Relaxed structures: Zr2VN3

Biaxial strain was applied to Zr2VN3 in the (001) plane. Positive strain is tensile. The atoms and the rest of the lattice relaxed, so that the only stress is the imposed one.

Zr2VN3 (C2/m), -1% biaxial strain in the (001) plane, spin-polarized, relaxed in PBEsol (VASP):
{"group": "C2/m", "cell": {"a": 13.702, "b": 3.12, "c": 3.113, "beta": 103.08}, "sites": [["N", "2a", 0, 0, 0], ["N", "4i", 0.1648, 0.5, 0.6645], ["V", "2d", 0, 0.5, 0.5], ["Zr", "4i", 0.1585, 0, 0.1583]]}

Zr2VN3 (C2/m), +1% biaxial strain in the (001) plane, spin-polarized, relaxed in PBEsol (VASP):
{"group": "C2/m", "cell": {"a": 13.607, "b": 3.183, "c": 3.176, "beta": 103.42}, "sites": [["N", "2a", 0, 0, 0], ["N", "4i", 0.1637, 0.5, 0.6631], ["V", "2d", 0, 0.5, 0.5], ["Zr", "4i", 0.1596, 0, 0.1592]]}

Zr2VN3 (C2/m), +2% biaxial strain in the (001) plane, spin-polarized, relaxed in PBEsol (VASP):
{"group": "C2/m", "cell": {"a": 13.565, "b": 3.214, "c": 3.207, "beta": 103.6}, "sites": [["N", "2a", 0, 0, 0], ["N", "4i", 0.1633, 0.5, 0.6626], ["V", "2d", 0, 0.5, 0.5], ["Zr", "4i", 0.16, 0, 0.1594]]}

Zr2VN3 (C2/m), +2% biaxial strain in the (001) plane, other dimensions held, spin-polarized, relaxed in PBEsol (VASP):
{"group": "C2/m", "cell": {"a": 13.667, "b": 3.214, "c": 3.207, "beta": 103.51}, "sites": [["N", "2a", 0, 0, 0], ["N", "4i", 0.1635, 0.5, 0.6629], ["V", "2d", 0, 0.5, 0.5], ["Zr", "4i", 0.1595, 0, 0.1589]]}
